Relaxed structures: ScAlN2

One point defect at a time was put into ScAlN2: Sc vacancy (site 2 of 3); Sc vacancy (site 3 of 3); N interstitial. The perfect cell has 36 atoms. Its lattice was held, and the atoms relaxed.

ScAlN2 (Cm), relaxed in r2SCAN:
{"group": "Cm", "cell": {"a": 10.037, "b": 3.021, "c": 8.684, "beta": 115.53}, "sites": [["Al", "2a", 0.1678, 0.5, 0.8311], ["Al", "2a", 0.1679, 0.5, 0.3411], ["Al", "2a", 0.3297, 0, 0.6645], ["N", "2a", 0.0008, 0, 0.749], ["N", "2a", 0.0121, 0, 0.2576], ["N", "2a", 0.167, 0.5, 0.0781], ["N", "2a", 0.1786, 0.5, 0.5904], ["N", "2a", 0.3195, 0, 0.8999], ["N", "2a", 0.3228, 0, 0.4205], ["Sc", "2a", 0.0027, 0, 0.5069], ["Sc", "2a", 0.3337, 0, 0.168], ["Sc", "2a", 0.4975, 0.5, 0.9929]]}

ScAlN2 (Cm), relaxed in PBEsol:
{"group": "Cm", "cell": {"a": 10.001, "b": 3.016, "c": 8.652, "beta": 115.55}, "sites": [["Al", "2a", 0.1672, 0.5, 0.8316], ["Al", "2a", 0.1678, 0.5, 0.3383], ["Al", "2a", 0.3304, 0, 0.6643], ["N", "2a", 0.0009, 0, 0.7493], ["N", "2a", 0.0109, 0, 0.2567], ["N", "2a", 0.1665, 0.5, 0.0798], ["N", "2a", 0.1783, 0.5, 0.5902], ["N", "2a", 0.32, 0, 0.9014], ["N", "2a", 0.3239, 0, 0.4203], ["Sc", "2a", 0.0036, 0, 0.5065], ["Sc", "2a", 0.3339, 0, 0.1685], ["Sc", "2a", 0.4967, 0.5, 0.993]]}

A neutral Sc vacancy (site 2 of 3) in ScAlN2 (Cm), 36-atom cell, spin-polarized, relaxed in r2SCAN:
35
Lattice="-5.0184 -4.5322 0.0298 -5.0184 4.5322 0.0298 3.6958 0 -7.8587" pbc="T T T"
Sc -1.335 -1.493 -7.773
Sc -1.337 1.511 -7.799
Sc -1.335 4.515 -7.773
N -4.938 -1.534 -7.017
N 0.08 0.023 -7.047
N -4.94 1.511 -7.003
Al 1.36 1.511 -6.49
Al -3.662 0.022 -6.42
Al -3.662 3 -6.42
N -2.288 -1.511 -5.86
N 2.731 0 -5.89
N -2.255 1.511 -5.808
Al -0.908 0.05 -5.168
Al -5.805 1.511 -5.161
Al -0.908 2.972 -5.168
N 0.357 -1.473 -4.678
N -4.662 -0.038 -4.648
N 0.403 1.511 -4.622
Sc -3.142 -1.431 -3.961
Sc -3.142 4.452 -3.961
N -1.586 -0.06 -3.267
N -6.673 1.511 -3.276
N -6.604 -1.451 -3.238
Al -5.33 0.066 -2.782
Al -5.33 2.955 -2.782
Al -0.443 1.511 -2.737
N -4.154 -1.493 -2.004
N 0.864 -0.018 -2.034
N -4.248 1.511 -1.915
Sc -2.711 0.027 -1.378
Sc -2.711 2.995 -1.378
Sc -2.722 -3.021 -1.305
N -1.382 1.511 -0.618
N -1.46 -1.515 -0.477
N -6.478 0.004 -0.447

A neutral Sc vacancy (site 2 of 3) in ScAlN2 (Cm), 36-atom cell, spin-polarized, relaxed in PBEsol (doubtful):
35
Lattice="-5.0003 -4.5236 0.0304 -5.0003 4.5236 0.0304 3.6835 0 -7.8288" pbc="T T T"
Sc -1.322 1.508 -7.752
Sc -1.31 -1.492 -7.742
Sc -6.31 -0.016 -7.712
N -4.9 -1.523 -7.012
N 0.1 0.015 -7.042
N -4.907 1.508 -6.99
Al 1.371 1.508 -6.478
Al -3.628 0.041 -6.38
Al -3.628 2.975 -6.38
N 2.724 -0.008 -5.871
N -2.277 -1.5 -5.84
N -2.242 1.508 -5.82
Al -0.934 0.061 -5.143
Al -5.798 1.508 -5.124
Al -0.934 2.955 -5.143
N 0.344 -1.467 -4.648
N -4.656 -0.041 -4.618
N 0.398 1.508 -4.605
Sc -3.155 -1.427 -3.943
Sc -3.155 4.443 -3.943
N -6.675 1.508 -3.258
N -6.605 -1.453 -3.216
N -1.605 -0.054 -3.246
Al -5.34 0.055 -2.723
Al -0.452 1.508 -2.693
Al -5.34 2.961 -2.723
N -4.135 -1.495 -1.986
N 0.865 -0.013 -2.016
N -4.212 1.508 -1.919
Sc -2.697 0.023 -1.372
Sc -2.697 2.992 -1.372
Sc -2.71 -3.016 -1.312
N -6.361 -3.016 -0.593
N -6.413 0.005 -0.508
N -6.413 3.011 -0.508

A neutral Sc vacancy (site 3 of 3) in ScAlN2 (Cm), 36-atom cell, relaxed in r2SCAN:
35
Lattice="-5.0184 -4.5322 0.0298 -5.0184 4.5322 0.0298 3.6958 0 -7.8587" pbc="T T T"
Sc -1.232 -1.464 -7.811
Sc 3.633 0 -7.848
Sc -1.232 1.464 -7.811
N -4.887 -1.508 -7.039
N -4.887 1.508 -7.039
N 0.116 0 -6.927
Al -3.579 -3.026 -6.533
Al -3.61 0 -6.504
Al -3.579 3.026 -6.533
N -2.263 -1.529 -5.872
N -2.263 1.529 -5.872
N -7.254 0 -5.828
Al -5.866 -1.523 -5.177
Al -0.847 0 -5.19
Al -5.866 1.523 -5.177
N 0.41 -1.525 -4.66
N 0.41 1.525 -4.66
N -4.634 0 -4.6
Sc 1.826 0 -3.981
Sc -3.173 -1.474 -3.888
Sc -3.173 1.474 -3.888
N -1.633 0 -3.385
N -6.736 -1.521 -3.255
N -6.736 1.521 -3.255
Al -0.516 -1.456 -2.582
Al -5.421 0 -2.589
Al -0.516 1.456 -2.582
N -4.291 -1.581 -2.033
N 0.81 0 -2.014
N -4.291 1.581 -2.033
Sc -2.739 -2.961 -1.301
Sc -2.739 2.961 -1.301
N -6.357 -2.97 -0.555
N -6.394 0 -0.59
N -6.357 2.97 -0.555

A neutral Sc vacancy (site 3 of 3) in ScAlN2 (Cm), 36-atom cell, relaxed in PBEsol:
35
Lattice="-5.0003 -4.5236 0.0304 -5.0003 4.5236 0.0304 3.6835 0 -7.8288" pbc="T T T"
Sc -1.222 -1.463 -7.781
Sc 3.625 0 -7.82
Sc -1.222 1.463 -7.781
N -4.872 -1.504 -7.021
N -4.872 1.504 -7.021
N 0.112 0 -6.914
Al -3.562 -3.021 -6.509
Al -3.59 0 -6.48
Al -3.562 3.021 -6.509
N -2.253 -1.525 -5.849
N -7.225 0 -5.804
N -2.253 1.525 -5.849
Al -5.852 -1.519 -5.157
Al -0.854 0 -5.176
Al -5.852 1.519 -5.157
N 0.411 -1.521 -4.636
N -4.612 0 -4.579
N 0.411 1.521 -4.636
Sc 1.814 0 -3.965
Sc -3.165 -1.471 -3.87
Sc -3.165 1.471 -3.87
N -1.638 0 -3.366
N -6.719 -1.517 -3.239
N -6.719 1.517 -3.239
Al -0.514 -1.456 -2.569
Al -5.405 0 -2.568
Al -0.514 1.456 -2.569
N -4.264 -1.579 -2.018
N 0.82 0 -2
N -4.264 1.579 -2.018
Sc -2.729 -2.959 -1.297
Sc -2.729 2.959 -1.297
N -6.33 -2.962 -0.556
N -6.364 0 -0.591
N -6.33 2.962 -0.556

A neutral N interstitial in ScAlN2 (Cm), 36-atom cell, relaxed in r2SCAN:
37
Lattice="-5.0184 -4.5322 0.0298 -5.0184 4.5322 0.0298 3.6958 0 -7.8587" pbc="T T T"
Sc -1.317 -4.517 -7.807
Sc -1.371 -1.505 -7.8
Sc -1.317 1.507 -7.807
N -4.913 -1.505 -7.071
N 0.051 0.023 -7.037
N -4.967 1.5 -7.007
Al -3.642 -0.001 -6.492
Al 1.376 1.523 -6.522
Al 1.214 -1.505 -6.376
N -2.261 -4.484 -5.854
N -2.3 -1.505 -5.897
N -2.261 1.475 -5.854
Al -5.879 -1.505 -5.205
Al -0.9 0.063 -5.246
Al -5.918 1.46 -5.217
N 0.387 -1.505 -4.665
N 0.394 1.534 -4.661
N -4.625 -0.011 -4.632
Sc -3.138 -4.499 -3.966
Sc -3.156 -1.505 -3.973
Sc -3.139 1.49 -3.966
N -1.665 0.03 -3.387
N -6.683 1.492 -3.357
N -6.702 -1.505 -3.288
Al -0.351 -1.505 -2.89
Al -5.439 0.005 -2.701
Al -0.42 1.518 -2.732
N 0.873 0.033 -2.09
N -4.146 1.49 -2.06
N -4.216 -1.505 -2.006
Sc -2.771 -3.02 -1.309
N -1.312 -1.505 -1.339
Sc -2.771 0.011 -1.309
Sc -2.728 3.027 -1.338
N -6.425 0.027 -0.604
N -1.406 1.495 -0.634
N -6.49 3.028 -0.004

A neutral N interstitial in ScAlN2 (Cm), 36-atom cell, relaxed in PBEsol:
37
Lattice="-5.0003 -4.5236 0.0304 -5.0003 4.5236 0.0304 3.6835 0 -7.8288" pbc="T T T"
Sc -1.353 -1.502 -7.771
Sc -6.304 0.015 -7.753
Sc -1.304 1.504 -7.783
N -4.893 -1.502 -7.056
N 0.051 0.023 -7.02
N -4.949 1.496 -6.99
Al -3.624 0.003 -6.471
Al 1.377 1.517 -6.502
Al 1.224 -1.502 -6.342
N -2.285 -1.502 -5.873
N -2.257 -4.484 -5.836
N -2.257 1.48 -5.836
Al -5.869 -1.502 -5.185
Al -0.903 0.058 -5.227
Al -5.903 1.461 -5.197
N 0.385 -1.502 -4.645
N -4.608 -0.009 -4.611
N 0.393 1.529 -4.642
Sc -3.156 -1.502 -3.953
Sc -3.133 -4.488 -3.945
Sc -3.133 1.484 -3.945
N -1.67 0.027 -3.367
N -6.69 -1.502 -3.272
N -6.671 1.493 -3.336
Al -0.346 -1.502 -2.883
Al -5.43 0.006 -2.666
Al -0.429 1.513 -2.697
N 0.876 0.028 -2.077
N -4.191 -1.502 -1.99
N -4.124 1.492 -2.047
Sc -2.759 -3.014 -1.305
N -1.296 -1.501 -1.33
Sc -2.76 0.011 -1.305
Sc -2.719 3.022 -1.334
N -6.388 0.028 -0.617
N -1.388 1.492 -0.647
N -6.466 3.021 -0.006
